Relaxed structures: CaAuP

In CaAuP, one P atom in 8 was replaced by As or Sn. All runs used one cell of 24 atoms, in which the atoms and the lattice relaxed.

CaAuP (P63/mmc), relaxed in MS2 (VASP):
{"group": "P6_3/mmc", "cell": {"a": 4.26, "c": 7.843}, "sites": [["Au", "2c", "1/3", "2/3", 0.25], ["Ca", "2a", 0, 0, 0], ["P", "2d", "1/3", "2/3", 0.75]]}

CaAuP (P63/mmc), relaxed in WC (SIESTA):
{"group": "P6_3/mmc", "cell": {"a": 4.263, "c": 7.79}, "sites": [["Au", "2d", "1/3", "2/3", 0.75], ["Ca", "2a", 0, 0, 0], ["P", "2c", "1/3", "2/3", 0.25]]}

As substituting for P in CaAuP (P63/mmc), 1 in 8, relaxed in r2SCAN (VASP):
{"group": "P-6m2", "cell": {"a": 8.565, "c": 7.953}, "sites": [["As", "1a", 0, 0, 0], ["Au", "1b", 0, 0, 0.5], ["Au", "1e", "2/3", "1/3", 0], ["Au", "3j", 0.1728, 0.3456, 0], ["Au", "3k", 0.5001, 0.0001, 0.5], ["Ca", "2h", "1/3", "2/3", 0.253], ["Ca", "6n", 0.3341, 0.167, 0.2508], ["P", "1f", "2/3", "1/3", 0.5], ["P", "3j", 0.5011, 0.0023, 0], ["P", "3k", 0.1666, 0.3332, 0.5]]}

As substituting for P in CaAuP (P63/mmc), 1 in 8, relaxed in PBEsol (VASP):
{"group": "P-6m2", "cell": {"a": 8.507, "c": 7.841}, "sites": [["As", "1b", 0, 0, 0.5], ["Au", "1a", 0, 0, 0], ["Au", "1f", "2/3", "1/3", 0.5], ["Au", "3j", 0.5, 0, 0], ["Au", "3k", 0.1726, 0.3452, 0.5], ["Ca", "2h", "1/3", "2/3", 0.2471], ["Ca", "6n", 0.3343, 0.1671, 0.2491], ["P", "1e", "2/3", "1/3", 0], ["P", "3j", 0.1666, 0.3332, 0], ["P", "3k", 0.5011, 0.0023, 0.5]]}

As substituting for P in CaAuP (P63/mmc), 1 in 8, relaxed in MS2 (VASP):
{"group": "P-6m2", "cell": {"a": 8.557, "c": 7.856}, "sites": [["As", "1e", "2/3", "1/3", 0], ["Au", "1a", 0, 0, 0], ["Au", "1f", "2/3", "1/3", 0.5], ["Au", "3j", 0.0091, 0.5045, 0], ["Au", "3k", 0.167, 0.3339, 0.5], ["Ca", "2h", "1/3", "2/3", 0.254], ["Ca", "6n", 0.3295, 0.1647, 0.2511], ["P", "1b", 0, 0, 0.5], ["P", "3j", 0.166, 0.3319, 0], ["P", "3k", 0.5003, 0.0006, 0.5]]}

As substituting for P in CaAuP (P63/mmc), 1 in 8, relaxed in TM (VASP):
{"group": "P-6m2", "cell": {"a": 8.557, "c": 7.745}, "sites": [["As", "1d", "1/3", "2/3", 0.5], ["Au", "1b", 0, 0, 0.5], ["Au", "1c", "1/3", "2/3", 0], ["Au", "3j", 0.3334, 0.1667, 0], ["Au", "3k", 0.5055, 0.0111, 0.5], ["Ca", "2i", "2/3", "1/3", 0.2469], ["Ca", "6n", 0.1659, 0.3318, 0.2494], ["P", "1a", 0, 0, 0], ["P", "3j", 0.0002, 0.5001, 0], ["P", "3k", 0.3313, 0.1656, 0.5]]}

As substituting for P in CaAuP (P63/mmc), 1 in 8, relaxed in WC (SIESTA):
{"group": "P-6m2", "cell": {"a": 8.564, "c": 7.791}, "sites": [["As", "1b", 0, 0, 0.5], ["Au", "1a", 0, 0, 0], ["Au", "1f", "2/3", "1/3", 0.5], ["Au", "3j", 0.5, 0.0001, 0], ["Au", "3k", 0.1728, 0.3456, 0.5], ["Ca", "2h", "1/3", "2/3", 0.2472], ["Ca", "6n", 0.3343, 0.1671, 0.2493], ["P", "1e", "2/3", "1/3", 0], ["P", "3j", 0.1666, 0.3332, 0], ["P", "3k", 0.5012, 0.0025, 0.5]]}

Sn substituting for P in CaAuP (P63/mmc), 1 in 8, spin-polarized, relaxed in r2SCAN (VASP):
{"group": "P-6m2", "cell": {"a": 8.578, "c": 8.09}, "sites": [["Au", "1a", 0, 0, 0], ["Au", "1f", "2/3", "1/3", 0.5], ["Au", "3j", 0.0197, 0.5098, 0], ["Au", "3k", 0.1673, 0.3346, 0.5], ["Ca", "2h", "1/3", "2/3", 0.2535], ["Ca", "6n", 0.3291, 0.1646, 0.2536], ["P", "1b", 0, 0, 0.5], ["P", "3j", 0.1654, 0.3307, 0], ["P", "3k", 0.0009, 0.5005, 0.5], ["Sn", "1e", "2/3", "1/3", 0]]}

Sn substituting for P in CaAuP (P63/mmc), 1 in 8, spin-polarized, relaxed in PBEsol (VASP):
{"group": "P-6m2", "cell": {"a": 8.524, "c": 7.973}, "sites": [["Au", "1a", 0, 0, 0], ["Au", "1f", "2/3", "1/3", 0.5], ["Au", "3j", 0.0012, 0.5006, 0], ["Au", "3k", 0.1766, 0.3533, 0.5], ["Ca", "2h", "1/3", "2/3", 0.2465], ["Ca", "6n", 0.338, 0.169, 0.2466], ["P", "1e", "2/3", "1/3", 0], ["P", "3j", 0.1671, 0.3341, 0], ["P", "3k", 0.5014, 0.0029, 0.5], ["Sn", "1b", 0, 0, 0.5]]}

Sn substituting for P in CaAuP (P63/mmc), 1 in 8, spin-polarized, relaxed in MS2 (VASP):
{"group": "P-6m2", "cell": {"a": 8.577, "c": 7.99}, "sites": [["Au", "1b", 0, 0, 0.5], ["Au", "1c", "1/3", "2/3", 0], ["Au", "3j", 0.3347, 0.1674, 0], ["Au", "3k", 0.5088, 0.0176, 0.5], ["Ca", "2i", "2/3", "1/3", 0.2454], ["Ca", "6n", 0.1643, 0.3285, 0.2453], ["P", "1a", 0, 0, 0], ["P", "3j", 0.5005, 0.001, 0], ["P", "3k", 0.3308, 0.1654, 0.5], ["Sn", "1d", "1/3", "2/3", 0.5]]}

Sn substituting for P in CaAuP (P63/mmc), 1 in 8, spin-polarized, relaxed in WC (SIESTA):
{"group": "P-6m2", "cell": {"a": 8.581, "c": 7.913}, "sites": [["Au", "1a", 0, 0, 0], ["Au", "1f", "2/3", "1/3", 0.5], ["Au", "3j", 0.0198, 0.5099, 0], ["Au", "3k", 0.1673, 0.3345, 0.5], ["Ca", "2h", "1/3", "2/3", 0.2537], ["Ca", "6n", 0.3285, 0.1642, 0.2537], ["P", "1b", 0, 0, 0.5], ["P", "3j", 0.1651, 0.3302, 0], ["P", "3k", 0.001, 0.5005, 0.5], ["Sn", "1e", "2/3", "1/3", 0]]}
